Relaxed structures: SrInN

In SrInN, a fraction x of the In atoms was replaced by Au. Every composition used one cell of 12 atoms with 4 of these sites, and the atoms and the lattice relaxed.

SrInN (P4/nmm), relaxed in r2SCAN (VASP):
{"group": "P4/nmm", "origin": 2, "cell": {"a": 3.883, "c": 8.316}, "sites": [["In", "2c", 0.25, 0.25, 0.4132], ["N", "2c", 0.25, 0.25, 0.1641], ["Sr", "2c", 0.25, 0.25, 0.8567]]}

SrInN (P4/nmm), relaxed in PBEsol (VASP):
{"group": "P4/nmm", "origin": 2, "cell": {"a": 3.845, "c": 8.25}, "sites": [["In", "2c", 0.25, 0.25, 0.5867], ["N", "2c", 0.25, 0.25, 0.8373], ["Sr", "2c", 0.25, 0.25, 0.1438]]}

Sr4In3AuN4 (I4mm), relaxed in PBEsol (VASP):
{"group": "I4mm", "cell": {"a": 5.318, "c": 16.589}, "sites": [["Au", "2a", 0, 0, 0.0439], ["In", "2a", 0, 0, 0.5441], ["In", "4b", 0, 0.5, 0.4573], ["N", "2a", 0, 0, 0.1696], ["N", "2a", 0, 0, 0.6676], ["N", "4b", 0, 0.5, 0.3326], ["Sr", "2a", 0, 0, 0.3202], ["Sr", "2a", 0, 0, 0.8228], ["Sr", "4b", 0, 0.5, 0.176]]}

Sr2InAuN2 (P4mm), relaxed in r2SCAN (VASP):
{"group": "P4mm", "cell": {"a": 3.733, "c": 8.345}, "sites": [["Au", "1a", 0, 0, 0.4163], ["In", "1b", 0.5, 0.5, 0.5805], ["N", "1a", 0, 0, 0.1639], ["N", "1b", 0.5, 0.5, 0.8299], ["Sr", "1a", 0, 0, 0.8546], ["Sr", "1b", 0.5, 0.5, 0.1549]]}

Sr2InAuN2 (P4mm), relaxed in PBEsol (VASP):
{"group": "P4mm", "cell": {"a": 3.695, "c": 8.263}, "sites": [["Au", "1a", 0, 0, 0.4168], ["In", "1b", 0.5, 0.5, 0.5792], ["N", "1a", 0, 0, 0.1639], ["N", "1b", 0.5, 0.5, 0.8317], ["Sr", "1a", 0, 0, 0.8534], ["Sr", "1b", 0.5, 0.5, 0.155]]}

Sr4InAu3N4 (I4mm), unstable to distortion according to a learned potential, relaxed in PBEsol (VASP):
{"group": "I4mm", "cell": {"a": 5.248, "c": 16.144}, "sites": [["Au", "2a", 0, 0, 0.043], ["Au", "4b", 0, 0.5, 0.4593], ["In", "2a", 0, 0, 0.5366], ["N", "2a", 0, 0, 0.1702], ["N", "2a", 0, 0, 0.6651], ["N", "4b", 0, 0.5, 0.3312], ["Sr", "2a", 0, 0, 0.3281], ["Sr", "2a", 0, 0, 0.8296], ["Sr", "4b", 0, 0.5, 0.1731]]}

SrAuN (P4/nmm), relaxed in r2SCAN (VASP):
{"group": "P4/nmm", "origin": 2, "cell": {"a": 3.773, "c": 8.037}, "sites": [["Au", "2c", 0.25, 0.25, 0.4141], ["N", "2c", 0.25, 0.25, 0.1604], ["Sr", "2c", 0.25, 0.25, 0.8435]]}

SrAuN (P4/nmm), relaxed in PBEsol (VASP):
{"group": "P4/nmm", "origin": 2, "cell": {"a": 3.716, "c": 7.958}, "sites": [["Au", "2c", 0.25, 0.25, 0.4167], ["N", "2c", 0.25, 0.25, 0.1609], ["Sr", "2c", 0.25, 0.25, 0.8413]]}
